Relaxed structures: Pb2Sn4SSe5

In Pb2Sn4SSe5, one Se atom in 10 (site 3 of 5) was replaced by Cl, I or Bi. All runs used one cell of 24 atoms, in which the atoms and the lattice relaxed.

Pb2Sn4SSe5 (P1), relaxed in PBEsol (our DFT code):
24
Lattice="0.001 8.4264 -0.0008 2.4318 -4.2123 -6.8804 -10.9592 -2.1079 -0.0025" pbc="T T T"
Sn -1.205 -2.108 -6.831
Pb 2.403 0.001 -6.848
Sn -1.204 2.105 -6.831
Pb 2.404 4.214 -6.848
Se -3.661 -2.106 -5.169
S -0.096 0.003 -5.183
Se -3.66 2.107 -5.169
S -0.096 4.216 -5.184
Se -7.233 -4.213 -5.126
Se -7.233 0 -5.127
Pb 1.17 -2.107 -3.505
Sn -2.416 -0.001 -3.492
Pb 1.17 2.107 -3.506
Sn -2.416 4.213 -3.492
Sn -6.042 -2.108 -3.405
Sn -6.041 2.105 -3.406
Se -8.511 -2.107 -1.72
Se -4.833 0 -1.696
Se -8.51 2.106 -1.72
Se -1.286 2.108 -1.744
Se -4.833 4.214 -1.696
Se -1.286 6.321 -1.744
Sn -7.276 -0.002 -0.019
Sn -7.276 4.211 -0.019

Cl substituting for Se (site 3 of 5) in Pb2Sn4SSe5 (P1), 1 in 10, relaxed in PBEsol (our DFT code):
24
Lattice="0.0264 8.4559 -0.0216 2.4283 -4.2027 -6.9263 -10.9534 -2.1484 0.0216" pbc="T T T"
Pb 2.381 4.221 -6.946
Sn -1.175 -2.063 -6.843
Sn -1.186 2.087 -6.832
Cl -7.272 -4.237 -5.163
Se -3.645 -2.109 -5.2
Se -7.209 -0.007 -5.152
S -0.118 0.017 -5.232
Se -3.624 2.114 -5.205
S -0.08 4.231 -5.226
Sn -2.38 0.024 -3.565
Pb 1.122 -2.115 -3.493
Pb 1.194 2.138 -3.528
Sn -2.412 4.212 -3.544
Sn -6.005 -2.071 -3.369
Sn -5.994 2.043 -3.37
Se -1.274 2.114 -1.767
Se -1.218 6.343 -1.756
Se -8.503 -2.139 -1.712
Se -4.874 -0.012 -1.719
Se -8.495 2.094 -1.728
Se -4.804 4.214 -1.698
Sn -7.209 -0.016 -0.062
Sn -7.264 4.203 -0.026
Pb -0.033 4.268 -0.023

Cl substituting for Se (site 3 of 5) in Pb2Sn4SSe5 (P1), 1 in 10, relaxed in r2SCAN (our DFT code):
24
Lattice="0.0107 8.509 0.0303 2.4356 -4.2769 -7.2341 -11.0766 -2.1412 -0.0364" pbc="T T T"
Sn -1.192 -2.026 -7.208
Sn -1.252 1.946 -7.169
Cl -7.498 -4.344 -5.547
S -0.212 -0.054 -5.531
Se -3.673 2.073 -5.452
Se -3.679 -2.094 -5.298
Se -7.322 0.002 -5.249
S -0.066 4.292 -5.157
Sn -2.413 -0.034 -3.835
Sn -2.361 4.261 -3.755
Sn -6.052 -2.046 -3.634
Sn -6.096 1.962 -3.622
Pb 1.194 2.178 -3.623
Pb 1.145 6.328 -3.612
Se -5.045 -0.05 -1.919
Se -8.621 2.098 -1.849
Se -1.233 6.346 -1.823
Se -8.608 -2.108 -1.652
Se -1.281 2.167 -1.674
Se -4.872 4.281 -1.571
Sn -7.313 -0.06 -0.201
Pb -0.09 -0.042 -0.067
Pb -0.009 4.28 -0.081
Sn -7.298 4.294 -0.045

Cl substituting for Se (site 3 of 5) in Pb2Sn4SSe5 (P1), 1 in 10, relaxed in HSE06 (our DFT code):
24
Lattice="-0.0215 8.5491 0.0382 2.4682 -4.3124 -7.14 -11.1355 -2.1095 -0.0361" pbc="T T T"
Sn -1.192 -2.028 -7.113
Sn -1.274 1.94 -7.053
Cl -7.505 -4.313 -5.439
S -0.214 -0.034 -5.43
Se -3.688 2.099 -5.355
Se -3.706 -2.087 -5.26
Se -7.369 0.021 -5.199
S -0.098 4.291 -5.114
Sn -2.432 -0.036 -3.762
Sn -2.377 4.269 -3.712
Sn -6.072 -2.013 -3.593
Pb 1.2 2.181 -3.581
Pb 1.111 6.316 -3.55
Sn -6.143 1.988 -3.549
Se -5.075 -0.013 -1.86
Se -8.675 2.149 -1.8
Se -1.254 6.391 -1.772
Se -8.66 -2.091 -1.672
Se -1.303 2.184 -1.68
Se -4.927 4.305 -1.573
Sn -7.364 -0.055 -0.174
Pb -0.054 -0.03 -0.086
Pb -0.037 4.303 -0.068
Sn -7.355 4.323 -0.045

Cl substituting for Se (site 3 of 5) in Pb2Sn4SSe5 (P1), 1 in 10, relaxed in LDA (CP2K):
24
Lattice="0.0245 8.36 -0.0203 2.4021 -4.1563 -6.8459 -10.8503 -2.1219 0.0144" pbc="T T T"
Pb 2.364 4.169 -6.864
Sn -1.152 -2.048 -6.764
Sn -1.166 2.076 -6.749
S -0.11 0.017 -5.168
S -0.073 4.179 -5.168
Cl -7.212 -4.19 -5.111
Se -3.618 -2.086 -5.146
Se -7.169 -0.008 -5.111
Se -3.594 2.089 -5.147
Sn -2.352 0.028 -3.515
Pb 1.189 2.11 -3.481
Sn -2.39 4.162 -3.491
Pb 1.118 -2.087 -3.446
Sn -5.956 -2.056 -3.343
Sn -5.949 2.032 -3.341
Se -8.444 -2.115 -1.707
Se -4.84 -0.011 -1.707
Se -8.436 2.071 -1.719
Se -1.252 2.09 -1.745
Se -4.769 4.165 -1.689
Se -1.188 6.269 -1.728
Sn -7.152 -0.009 -0.061
Sn -7.205 4.155 -0.028
Pb -0.026 4.221 -0.02

I substituting for Se (site 3 of 5) in Pb2Sn4SSe5 (P1), 1 in 10, relaxed in PBEsol (our DFT code):
24
Lattice="0.0309 8.5235 -0.024 2.4457 -4.2332 -6.9802 -10.9956 -2.1712 0.039" pbc="T T T"
Sn -1.135 -2.073 -6.866
Sn -1.205 2.067 -6.849
S -0.077 0.021 -5.256
Se -3.664 2.13 -5.253
S -0.059 4.281 -5.26
I -7.27 -4.268 -5.175
Se -3.647 -2.124 -5.233
Se -7.222 -0.007 -5.17
Sn -2.377 0.048 -3.633
Sn -2.456 4.227 -3.593
Pb 1.225 2.157 -3.548
Pb 1.042 6.372 -3.478
Sn -5.949 -2.016 -3.314
Sn -5.959 1.974 -3.316
Se -1.263 2.135 -1.773
Se -1.384 6.396 -1.829
Se -8.525 -2.153 -1.708
Se -4.738 -0.008 -1.667
Se -8.515 2.108 -1.725
Se -4.818 4.25 -1.7
Sn -7.137 -0.018 -0.119
Pb -0.09 4.388 -0.114
Pb -0.113 8.407 -0.097
Sn -7.316 4.234 -0.028

I substituting for Se (site 3 of 5) in Pb2Sn4SSe5 (P1), 1 in 10, relaxed in r2SCAN (our DFT code):
24
Lattice="-0.0031 8.5216 0.042 2.4466 -4.2978 -7.5791 -10.9361 -2.1268 0.0177" pbc="T T T"
Sn -1.135 -2.015 -7.511
Sn -1.226 1.933 -7.466
S -0.148 -0.08 -5.837
Se -3.617 2.044 -5.77
I -7.258 -4.309 -5.741
Se -3.608 -2.096 -5.441
Se -7.216 -0.009 -5.293
S -0.09 4.269 -5.263
Sn -2.326 -0.014 -4.11
Sn -2.37 4.27 -3.953
Pb 1.186 2.19 -3.762
Sn -5.898 -1.971 -3.721
Sn -5.949 1.894 -3.702
Pb 1.036 6.333 -3.741
Se -4.83 -0.052 -1.977
Se -8.494 2.086 -1.952
Se -1.341 6.347 -2.006
Se -8.514 -2.123 -1.621
Se -1.268 2.173 -1.627
Se -4.855 4.285 -1.476
Sn -7.124 -0.046 -0.309
Pb -0.151 -0.111 -0.193
Pb -0.051 4.372 -0.222
Sn -7.238 4.343 0.004

I substituting for Se (site 3 of 5) in Pb2Sn4SSe5 (P1), 1 in 10, relaxed in HSE06 (our DFT code):
24
Lattice="-0.002 8.6287 0.025 2.4868 -4.3361 -7.3013 -11.1014 -2.1549 0.0266" pbc="T T T"
Sn -1.141 -1.998 -7.267
Sn -1.259 1.943 -7.181
S -0.182 -0.038 -5.552
Se -3.675 2.108 -5.491
I -7.365 -4.337 -5.449
Se -3.664 -2.114 -5.332
Se -7.3 0.007 -5.198
S -0.092 4.309 -5.164
Sn -2.389 -0.027 -3.898
Sn -2.38 4.307 -3.837
Pb 1.235 2.239 -3.665
Sn -5.957 -1.954 -3.604
Pb 1.024 6.366 -3.593
Sn -6.045 1.91 -3.537
Se -1.362 6.451 -1.878
Se -4.908 -0.027 -1.823
Se -8.641 2.144 -1.808
Se -1.275 2.208 -1.676
Se -8.634 -2.146 -1.632
Se -4.918 4.324 -1.521
Sn -7.247 -0.083 -0.223
Pb -0.099 -0.077 -0.201
Pb -0.073 4.413 -0.18
Sn -7.337 4.371 -0.036

I substituting for Se (site 3 of 5) in Pb2Sn4SSe5 (P1), 1 in 10, relaxed in LDA (CP2K):
24
Lattice="0.0296 8.4318 -0.0216 2.4196 -4.1897 -6.9073 -10.8945 -2.1465 0.0315" pbc="T T T"
Sn -1.11 -2.065 -6.784
Sn -1.176 2.067 -6.761
Se -3.62 -2.101 -5.193
S -0.071 0.02 -5.199
Se -3.631 2.105 -5.201
S -0.053 4.226 -5.223
I -7.233 -4.227 -5.142
Se -7.187 -0.008 -5.15
Sn -2.341 0.056 -3.582
Pb 1.225 2.125 -3.496
Sn -2.437 4.172 -3.531
Pb 1.042 6.314 -3.42
Sn -5.906 -2.009 -3.283
Sn -5.906 1.971 -3.282
Se -1.243 2.113 -1.766
Se -1.357 6.324 -1.807
Se -8.47 -2.133 -1.713
Se -4.708 -0.01 -1.66
Se -8.46 2.086 -1.719
Se -4.785 4.202 -1.705
Sn -7.069 -0.004 -0.108
Pb -0.082 4.351 -0.109
Pb -0.106 8.306 -0.092
Sn -7.26 4.181 -0.019

Bi substituting for Se (site 3 of 5) in Pb2Sn4SSe5 (P1), 1 in 10, relaxed in PBEsol (our DFT code):
24
Lattice="-0.022 8.4599 0.0319 2.4426 -4.2624 -6.8937 -11.0336 -2.0863 -0.0396" pbc="T T T"
Sn -1.245 -2.127 -6.853
Pb 2.322 4.165 -6.861
Sn -1.263 2.082 -6.835
Bi -7.271 -4.233 -5.157
Se -3.653 -2.111 -5.19
S -0.075 0.005 -5.162
Se -3.679 2.087 -5.175
Se -7.263 0.005 -5.132
S -0.099 4.196 -5.145
Pb 1.086 -2.139 -3.516
Sn -2.469 -0.006 -3.511
Pb 1.146 2.1 -3.504
Sn -2.496 4.22 -3.494
Sn -6.105 -2.061 -3.403
Sn -6.108 2.061 -3.387
Se -1.394 6.327 -1.762
Se -8.531 -2.092 -1.737
Se -4.755 0.021 -1.656
Se -8.535 2.129 -1.724
Se -1.277 2.12 -1.749
Se -4.852 4.233 -1.667
Sn -7.321 0.017 -0.106
Sn -7.355 4.248 -0.025
Pb -0.097 4.261 0.012

Bi substituting for Se (site 3 of 5) in Pb2Sn4SSe5 (P1), 1 in 10, relaxed in r2SCAN (our DFT code):
24
Lattice="-0.012 8.5143 0.0232 2.4675 -4.2796 -6.9502 -11.4608 -2.1135 -0.1398" pbc="T T T"
Sn -1.451 -2.133 -6.986
Bi -7.581 -4.264 -5.297
Se -3.756 2.072 -5.256
Se -3.733 -2.115 -5.247
Se -7.5 0 -5.237
S 0.019 -0.002 -5.195
S 0.011 4.238 -5.178
Pb 1.015 -2.146 -3.607
Sn -2.701 -0.011 -3.574
Pb 1.062 2.129 -3.563
Sn -6.501 -2.072 -3.534
Sn -6.501 2.057 -3.534
Sn -2.734 4.274 -3.536
Se -8.748 -2.107 -1.801
Se -8.743 2.103 -1.802
Se -1.254 2.139 -1.755
Se -1.38 6.351 -1.793
Se -4.876 0.014 -1.705
Se -4.939 4.262 -1.704
Sn -7.694 0.002 -0.207
Sn -7.699 4.287 -0.083
Pb -0.237 -0.007 -0.006
Pb -0.231 4.271 -0.007
Sn -3.917 6.383 -0.039

Bi substituting for Se (site 3 of 5) in Pb2Sn4SSe5 (P1), 1 in 10, relaxed in HSE06 (our DFT code):
24
Lattice="-0.0225 8.5478 0.0292 2.4951 -4.3042 -6.9783 -11.3666 -2.108 -0.0733" pbc="T T T"
Pb 2.263 -4.284 -6.973
Sn -1.386 -2.119 -6.981
Sn -5.124 0.067 -6.994
Sn -1.381 2.097 -6.977
Bi -7.472 -4.283 -5.26
Se -3.739 2.048 -5.272
Se -3.703 -2.134 -5.239
Se -7.433 0.011 -5.201
S 0.051 -0.035 -5.219
S 0.042 4.248 -5.191
Pb 1.072 -2.168 -3.623
Sn -2.652 -0.013 -3.565
Pb 1.094 2.158 -3.552
Sn -6.425 -2.042 -3.51
Sn -6.421 2.062 -3.478
Sn -2.678 4.348 -3.494
Se -8.674 -2.114 -1.766
Se -8.682 2.077 -1.778
Se -1.399 6.356 -1.798
Se -4.827 0.012 -1.689
Se -1.263 2.136 -1.749
Se -4.916 4.278 -1.681
Sn -7.597 0.009 -0.15
Pb -0.229 4.274 0.01

Bi substituting for Se (site 3 of 5) in Pb2Sn4SSe5 (P1), 1 in 10, relaxed in LDA (CP2K):
24
Lattice="-0.0204 8.3588 0.0314 2.4126 -4.211 -6.8121 -10.9393 -2.0632 -0.0525" pbc="T T T"
Sn -1.232 -2.114 -6.784
Sn -1.246 2.062 -6.763
Bi -7.247 -4.183 -5.111
Se -3.634 -2.084 -5.133
Se -7.237 0.003 -5.089
S -0.076 0.01 -5.093
Se -3.655 2.069 -5.116
S -0.102 4.147 -5.079
Pb 1.087 -2.112 -3.464
Sn -2.44 -0.006 -3.463
Pb 1.137 2.067 -3.467
Sn -2.451 4.169 -3.457
Sn -6.059 -2.053 -3.39
Sn -6.06 2.046 -3.372
Se -8.489 -2.069 -1.732
Se -8.489 2.11 -1.716
Se -1.258 2.096 -1.722
Se -4.828 4.182 -1.654
Se -1.367 6.255 -1.732
Se -4.728 0.023 -1.642
Sn -7.273 0.015 -0.097
Sn -7.294 4.19 -0.042
Pb -0.075 4.208 0.01
Pb -0.085 8.324 0.025
